Relaxed structures: Sr2ZrTiO6

The crystal structure of Sr2ZrTiO6 was changed from P4/mmm to P4mm or I4/m. The composition was held, and the atoms and the lattice relaxed within each structure's symmetry.

Sr2ZrTiO6 (P4mm), unstable to distortion according to a learned potential, relaxed in PBEsol (ABINIT):
{"group": "P4mm", "cell": {"a": 3.992, "c": 8.168}, "sites": [["O", "1a", 0, 0, 0.4744], ["O", "1a", 0, 0, 0.9984], ["O", "2c", 0, 0.5, 0.2368], ["O", "2c", 0, 0.5, 0.7133], ["Sr", "1b", 0.5, 0.5, 0.0344], ["Sr", "1b", 0.5, 0.5, 0.4989], ["Ti", "1a", 0, 0, 0.2538], ["Zr", "1a", 0, 0, 0.7519]]}
